Relaxed structures: MgScPd4Ga2

One point defect at a time was put into MgScPd4Ga2: Sc vacancy; Sc-on-Pd antisite (next to 4 Ga, 3 Mg and 1 Sc). The perfect cell has 32 atoms. Its lattice was held, and the atoms relaxed.

MgScPd4Ga2 (R-3m), relaxed in r2SCAN+D3(BJ)-ATM:
{"group": "R-3m", "cell": {"a": 4.432, "c": 21.546}, "sites": [["Ga", "6c", 0, 0, 0.2494], ["Mg", "3b", 0, 0, 0.5], ["Pd", "6c", 0, 0, 0.1253], ["Pd", "6c", 0, 0, 0.3761], ["Sc", "3a", 0, 0, 0]]}

A neutral Sc vacancy in MgScPd4Ga2 (R-3m), 32-atom cell, relaxed in r2SCAN:
{"group": "R-3m", "cell": {"a": 8.893, "c": 21.614}, "sites": [["Ga", "6c", 0, 0, 0.2487], ["Ga", "18h", 0.003, 0.5015, 0.7495], ["Mg", "3b", 0, 0, 0.5], ["Mg", "9d", 0, 0.5, 0.5], ["Pd", "6c", 0, 0, 0.1213], ["Pd", "6c", 0, 0, 0.3758], ["Pd", "18h", 0.0011, 0.5006, 0.8744], ["Pd", "18h", 0.0114, 0.5057, 0.6262], ["Sc", "9e", 0, 0.5, 0]]}

A neutral Sc vacancy in MgScPd4Ga2 (R-3m), 32-atom cell, relaxed in PBEsol:
{"group": "R-3m", "cell": {"a": 8.843, "c": 21.498}, "sites": [["Ga", "6c", 0, 0, 0.249], ["Ga", "18h", 0.0027, 0.5014, 0.7495], ["Mg", "3b", 0, 0, 0.5], ["Mg", "9d", 0, 0.5, 0.5], ["Pd", "6c", 0, 0, 0.1207], ["Pd", "6c", 0, 0, 0.3756], ["Pd", "18h", 0.0011, 0.5006, 0.8745], ["Pd", "18h", 0.0122, 0.5061, 0.6264], ["Sc", "9e", 0, 0.5, 0]]}

A neutral Sc vacancy in MgScPd4Ga2 (R-3m), 32-atom cell, relaxed in r2SCAN+D3(BJ)-ATM:
{"group": "R-3m", "cell": {"a": 8.863, "c": 21.546}, "sites": [["Ga", "6c", 0, 0, 0.2488], ["Ga", "18h", 0.0028, 0.5014, 0.7496], ["Mg", "3b", 0, 0, 0.5], ["Mg", "9d", 0, 0.5, 0.5], ["Pd", "6c", 0, 0, 0.1213], ["Pd", "6c", 0, 0, 0.3759], ["Pd", "18h", 0.0012, 0.5006, 0.8743], ["Pd", "18h", 0.012, 0.506, 0.6262], ["Sc", "9e", 0, 0.5, 0]]}

A neutral Sc-on-Pd antisite (next to 4 Ga, 3 Mg and 1 Sc) in MgScPd4Ga2 (R-3m), 32-atom cell, relaxed in r2SCAN:
{"group": "R3m", "cell": {"a": 8.893, "c": 21.614}, "sites": [["Ga", "3a", 0, 0, 0.2595], ["Ga", "3a", 0, 0, 0.7496], ["Ga", "9b", 0.0044, 0.5022, 0.2501], ["Ga", "9b", 0.1709, 0.3417, 0.0805], ["Mg", "3a", 0, 0, 0.5026], ["Mg", "9b", 0.0247, 0.5123, 0.5003], ["Pd", "3a", 0, 0, 0.3799], ["Pd", "3a", 0, 0, 0.625], ["Pd", "3a", 0, 0, 0.8774], ["Pd", "9b", 0.0043, 0.5022, 0.1257], ["Pd", "9b", 0.0121, 0.5061, 0.8712], ["Pd", "9b", 0.1685, 0.337, 0.9547], ["Pd", "9b", 0.1696, 0.3392, 0.7105], ["Sc", "3a", 0, 0, 0.1315], ["Sc", "3a", 0, 0, 0.9964], ["Sc", "9b", 0.1679, 0.3358, 0.333]]}

A neutral Sc-on-Pd antisite (next to 4 Ga, 3 Mg and 1 Sc) in MgScPd4Ga2 (R-3m), 32-atom cell, relaxed in PBEsol:
{"group": "R3m", "cell": {"a": 8.843, "c": 21.498}, "sites": [["Ga", "3a", 0, 0, 0.259], ["Ga", "3a", 0, 0, 0.7498], ["Ga", "9b", 0.0042, 0.5021, 0.2502], ["Ga", "9b", 0.1706, 0.3413, 0.0805], ["Mg", "3a", 0, 0, 0.5025], ["Mg", "9b", 0.0232, 0.5116, 0.5003], ["Pd", "3a", 0, 0, 0.3794], ["Pd", "3a", 0, 0, 0.6252], ["Pd", "3a", 0, 0, 0.8777], ["Pd", "9b", 0.004, 0.502, 0.1255], ["Pd", "9b", 0.0108, 0.5054, 0.8715], ["Pd", "9b", 0.1681, 0.3362, 0.9552], ["Pd", "9b", 0.1688, 0.3377, 0.7101], ["Sc", "3a", 0, 0, 0.1312], ["Sc", "3a", 0, 0, 0.997], ["Sc", "9b", 0.1677, 0.3355, 0.3329]]}

A neutral Sc-on-Pd antisite (next to 4 Ga, 3 Mg and 1 Sc) in MgScPd4Ga2 (R-3m), 32-atom cell, relaxed in r2SCAN+D3(BJ)-ATM:
{"group": "R3m", "cell": {"a": 8.863, "c": 21.546}, "sites": [["Ga", "3a", 0, 0, 0.2592], ["Ga", "3a", 0, 0, 0.7497], ["Ga", "9b", 0.0043, 0.5022, 0.2501], ["Ga", "9b", 0.1708, 0.3416, 0.0805], ["Mg", "3a", 0, 0, 0.5025], ["Mg", "9b", 0.0241, 0.5121, 0.5003], ["Pd", "3a", 0, 0, 0.3798], ["Pd", "3a", 0, 0, 0.6249], ["Pd", "3a", 0, 0, 0.8772], ["Pd", "9b", 0.004, 0.502, 0.1258], ["Pd", "9b", 0.0115, 0.5057, 0.8712], ["Pd", "9b", 0.1684, 0.3368, 0.9547], ["Pd", "9b", 0.1694, 0.3388, 0.7106], ["Sc", "3a", 0, 0, 0.1313], ["Sc", "3a", 0, 0, 0.9966], ["Sc", "9b", 0.1679, 0.3358, 0.333]]}
